Relaxed structures: TiMo2TaS8

In TiMo2TaS8, one S atom in 32 (next to 1 Mo and 2 Ti) was replaced by P, Cl or As. All runs used one cell of 48 atoms, in which the atoms and the lattice relaxed.

P substituting for S (next to 1 Mo and 2 Ti) in TiMo2TaS8 (Pmm2), 1 in 32, relaxed in r2SCAN+D3(BJ):
48
Lattice="6.5244 0.0055 5.6882 -6.5244 0.0055 5.6882 0 -12.1015 -0.0115" pbc="T T T"
S 0 -10.577 1.86
Mo 0 -6.049 1.893
S 0 -1.523 1.874
S -3.226 -7.595 3.777
S 0 -7.573 3.758
S 3.226 -7.595 3.777
S -3.223 -4.502 3.763
S 0 -4.521 3.76
S 3.223 -4.502 3.763
Ta -3.262 0.003 3.808
Ta 0 0.002 3.807
Ta 3.262 0.003 3.808
S -1.631 -10.551 4.744
S 1.631 -10.551 4.744
S -4.894 -10.547 4.743
S 4.894 -10.547 4.743
Ti -1.601 -6.046 4.677
Ti 1.601 -6.046 4.677
Ti -4.637 -6.046 4.841
Ti 4.637 -6.046 4.841
S -4.894 -1.546 4.758
S -1.631 -1.544 4.758
S 1.631 -1.544 4.758
S 4.894 -1.546 4.758
S -1.645 -7.582 6.611
S 1.645 -7.582 6.611
S -1.651 -4.513 6.606
S 1.651 -4.513 6.606
Mo -4.895 0.006 6.623
Mo -1.633 0.005 6.622
Mo 1.633 0.005 6.622
Mo 4.895 0.006 6.623
S -4.872 -7.57 6.696
S 4.872 -7.57 6.696
S -4.876 -4.52 6.703
S 4.876 -4.52 6.703
Mo 0 -6.058 7.373
S -3.263 -10.573 7.547
S 0 -10.571 7.548
S 3.263 -10.573 7.547
Mo -3.206 -6.046 7.589
Mo 3.206 -6.046 7.589
S -3.264 -1.515 7.561
S 0 -1.519 7.562
S 3.264 -1.515 7.561
P 0 -7.104 9.5
S 0 -4.914 9.518
Ta 0 0.007 9.495

P substituting for S (next to 1 Mo and 2 Ti) in TiMo2TaS8 (Pmm2), 1 in 32, relaxed in PBE+D3(BJ):
48
Lattice="6.4815 0.0042 5.6444 -6.4815 0.0042 5.6444 0 -11.8547 -0.0089" pbc="T T T"
S 0 -10.312 1.845
Mo 0 -5.927 1.878
S 0 -1.538 1.855
S -3.199 -7.488 3.749
S 0 -7.467 3.728
S 3.199 -7.488 3.749
S -3.196 -4.365 3.737
S 0 -4.384 3.73
S 3.196 -4.365 3.737
Ta -3.241 0.004 3.774
Ta 0 0.003 3.771
Ta 3.241 0.004 3.774
Ti -1.585 -5.925 4.643
Ti 1.585 -5.925 4.643
S -4.862 -10.285 4.714
S -1.62 -10.292 4.715
S 1.62 -10.292 4.715
S 4.862 -10.285 4.714
S -4.862 -1.56 4.725
S -1.621 -1.555 4.726
S 1.621 -1.555 4.726
S 4.862 -1.56 4.725
Ti -4.599 -5.925 4.804
Ti 4.599 -5.925 4.804
Mo -4.862 -11.849 6.566
Mo 4.862 -11.849 6.566
S -4.839 -7.46 6.644
S -1.636 -7.471 6.559
S 1.636 -7.471 6.559
S 4.839 -7.46 6.644
S -1.641 -4.38 6.554
S 1.641 -4.38 6.554
Mo -1.622 0.005 6.577
Mo 1.622 0.005 6.577
S -4.842 -4.387 6.651
S 4.842 -4.387 6.651
Mo 0 -5.934 7.313
S -3.242 -10.31 7.488
S 0 -10.306 7.489
S 3.242 -10.31 7.488
Mo -3.184 -5.924 7.537
Mo 3.184 -5.924 7.537
S -3.243 -1.532 7.5
S 0 -1.537 7.5
S 3.243 -1.532 7.5
P 0 -7.013 9.434
Ta 0 0.007 9.416
S 0 -4.797 9.453

Cl substituting for S (next to 1 Mo and 2 Ti) in TiMo2TaS8 (Pmm2), 1 in 32, relaxed in r2SCAN+D3(BJ):
48
Lattice="6.4761 0.0036 5.6601 -6.4761 0.0036 5.6601 0 -12.1684 -0.0074" pbc="T T T"
S 0 -10.639 1.861
Mo 0 -6.066 1.886
S 0 -1.533 1.87
S 0 -7.608 3.746
S -3.243 -7.599 3.76
S 3.243 -7.599 3.76
S -3.232 -4.544 3.773
S 0 -4.546 3.756
S 3.232 -4.544 3.773
Ta -3.237 -0.002 3.795
Ta 0 0 3.794
Ta 3.237 -0.002 3.795
S -4.855 -10.615 4.733
S -1.619 -10.613 4.731
S 1.619 -10.613 4.731
S 4.855 -10.615 4.733
Ti -1.603 -6.083 4.66
Ti 1.603 -6.083 4.66
Ti -4.805 -6.049 4.68
Ti 4.805 -6.049 4.68
S -4.857 -1.556 4.741
S -1.618 -1.556 4.739
S 1.618 -1.556 4.739
S 4.857 -1.556 4.741
S -4.853 -7.574 6.617
S -1.618 -7.591 6.603
S 1.618 -7.591 6.603
S 4.853 -7.574 6.617
S -4.844 -4.553 6.617
S -1.598 -4.561 6.616
S 1.598 -4.561 6.616
S 4.844 -4.553 6.617
Mo -4.857 0 6.597
Mo -1.62 -0.001 6.595
Mo 1.62 -0.001 6.595
Mo 4.857 0 6.597
S -3.238 -10.637 7.521
S 0 -10.64 7.519
S 3.238 -10.637 7.521
Mo 0 -6.077 7.523
S -3.238 -1.53 7.53
S 0 -1.53 7.531
S 3.238 -1.53 7.53
Mo -3.209 -6.072 7.55
Mo 3.209 -6.072 7.55
Cl 0 -7.677 9.432
S 0 -4.614 9.445
Ta 0 0.002 9.456

Cl substituting for S (next to 1 Mo and 2 Ti) in TiMo2TaS8 (Pmm2), 1 in 32, relaxed in PBE+D3(BJ):
48
Lattice="6.4336 0.0042 5.6173 -6.4336 0.0042 5.6173 0 -11.9172 -0.0088" pbc="T T T"
S 0 -10.371 1.84
Mo 0 -5.942 1.869
S 0 -1.552 1.851
S -3.22 -7.481 3.732
S 0 -7.491 3.722
S 3.22 -7.481 3.732
S -3.209 -4.41 3.743
S 0 -4.41 3.729
S 3.209 -4.41 3.743
Ta -3.216 -0.003 3.757
Ta 0 -0.001 3.756
Ta 3.216 -0.003 3.757
Ti -1.593 -5.954 4.64
Ti 1.593 -5.954 4.64
S -4.822 -10.351 4.699
S 4.822 -10.351 4.699
S -1.609 -10.349 4.696
S 1.609 -10.349 4.696
Ti -4.774 -5.924 4.657
Ti 4.774 -5.924 4.657
S -4.825 -1.57 4.707
S -1.607 -1.57 4.706
S 1.607 -1.57 4.706
S 4.825 -1.57 4.707
Mo -4.825 -0.001 6.55
Mo -1.61 -0.002 6.547
Mo 1.61 -0.002 6.547
Mo 4.825 -0.001 6.55
S -4.82 -7.463 6.569
S -1.607 -7.478 6.552
S 1.607 -7.478 6.552
S 4.82 -7.463 6.569
S -4.814 -4.413 6.567
S -1.59 -4.418 6.565
S 1.59 -4.418 6.565
S 4.814 -4.413 6.567
S -3.217 -10.369 7.458
S 0 -10.373 7.454
S 3.217 -10.369 7.458
Mo -3.191 -5.945 7.487
Mo 0 -5.946 7.461
Mo 3.191 -5.945 7.487
S -3.217 -1.548 7.468
S 0 -1.548 7.469
S 3.217 -1.548 7.468
Cl 0 -7.541 9.359
S 0 -4.471 9.372
Ta 0 0.003 9.376

As substituting for S (next to 1 Mo and 2 Ti) in TiMo2TaS8 (Pmm2), 1 in 32, relaxed in r2SCAN+D3(BJ):
48
Lattice="6.4705 0.0206 5.649 -6.4705 0.0206 5.649 0 -12.2161 -0.0433" pbc="T T T"
S 0 -10.678 1.834
Mo 0 -6.078 1.868
S 0 -1.53 1.888
S -3.312 -7.612 3.738
S 0 -7.636 3.712
S 3.312 -7.612 3.738
S 0 -4.562 3.74
S -3.215 -4.522 3.735
S 3.215 -4.522 3.735
Ta -3.233 0.007 3.8
Ta 0 0.011 3.804
Ta 3.233 0.007 3.8
Ti -1.616 -6.104 4.589
Ti 1.616 -6.104 4.589
Ti -4.831 -5.959 4.627
Ti 4.831 -5.959 4.627
S -4.859 -10.659 4.694
S 4.859 -10.659 4.694
S -1.619 -10.646 4.698
S 1.619 -10.646 4.698
S -4.848 -1.55 4.756
S -1.616 -1.545 4.751
S 1.616 -1.545 4.751
S 4.848 -1.55 4.756
S -4.866 -7.545 6.545
S 4.866 -7.545 6.545
S -1.635 -7.602 6.552
S 1.635 -7.602 6.552
S -1.613 -4.58 6.569
S 1.613 -4.58 6.569
S -4.84 -4.539 6.604
S 4.84 -4.539 6.604
Mo -4.856 0.02 6.603
Mo -1.623 0.018 6.597
Mo 1.623 0.018 6.597
Mo 4.856 0.02 6.603
S -3.236 -10.66 7.482
S 0 -10.673 7.485
S 3.236 -10.66 7.482
Mo -3.195 -6.075 7.522
Mo 3.195 -6.075 7.522
S -3.236 -1.511 7.535
S 0 -1.515 7.529
S 3.236 -1.511 7.535
Mo 0 -6.11 7.572
As 0 -7.929 9.229
S 0 -4.512 9.383
Ta 0 0.009 9.451

As substituting for S (next to 1 Mo and 2 Ti) in TiMo2TaS8 (Pmm2), 1 in 32, relaxed in PBE+D3(BJ):
48
Lattice="6.4245 0.0161 5.5969 -6.4245 0.0161 5.5969 0 -11.9448 -0.0341" pbc="T T T"
S 0 -10.384 1.828
Mo 0 -5.942 1.836
S 0 -1.548 1.869
Ta 0 -11.933 3.732
S -3.291 -7.487 3.696
S 0 -7.51 3.679
S 3.291 -7.487 3.696
S -3.184 -4.382 3.696
S 0 -4.436 3.711
S 3.184 -4.382 3.696
Ta -3.209 0.007 3.759
Ta 3.209 0.007 3.759
Ti -1.609 -5.983 4.572
Ti 1.609 -5.983 4.572
Ti -4.793 -5.818 4.585
Ti 4.793 -5.818 4.585
S -4.828 -10.377 4.664
S -1.608 -10.358 4.67
S 1.608 -10.358 4.67
S 4.828 -10.377 4.664
S -4.81 -1.568 4.719
S -1.604 -1.559 4.712
S 1.604 -1.559 4.712
S 4.81 -1.568 4.719
S -1.613 -7.486 6.522
S 1.613 -7.486 6.522
S -4.839 -7.433 6.467
S 4.839 -7.433 6.467
S -4.809 -4.391 6.537
S -1.593 -4.443 6.508
S 1.593 -4.443 6.508
S 4.809 -4.391 6.537
Mo -4.826 0.019 6.549
Mo -1.615 0.018 6.542
Mo 1.615 0.018 6.542
Mo 4.826 0.019 6.549
S -3.216 -10.372 7.421
S 0 -10.389 7.431
S 3.216 -10.372 7.421
Mo -3.181 -5.947 7.442
Mo 3.181 -5.947 7.442
Mo 0 -5.96 7.519
S -3.214 -1.532 7.462
S 0 -1.537 7.454
S 3.214 -1.532 7.462
As 0 -7.883 9.164
S 0 -4.356 9.307
Ta 0 -0.007 9.361
